Relaxed structures: Cu3In2AlO6

In Cu3In2AlO6, every Al atom was replaced by Sc or Ga. Each began in the structure of Cu3In2AlO6, and the atoms and the lattice relaxed within its symmetry.

Cu3In2ScO6 (P-3m1), held on the lattice of Cu3In2AlO6, relaxed in PBEsol (VASP):
{"group": "P-3m1", "cell": {"a": 3.15, "c": 17.337}, "sites": [["Cu", "1a", 0, 0, 0], ["Cu", "2d", "1/3", "2/3", 0.338], ["In", "2d", "1/3", "2/3", 0.8311], ["O", "2c", 0, 0, 0.1044], ["O", "2d", "1/3", "2/3", 0.2334], ["O", "2d", "1/3", "2/3", 0.4415], ["Sc", "1b", 0, 0, 0.5]]}
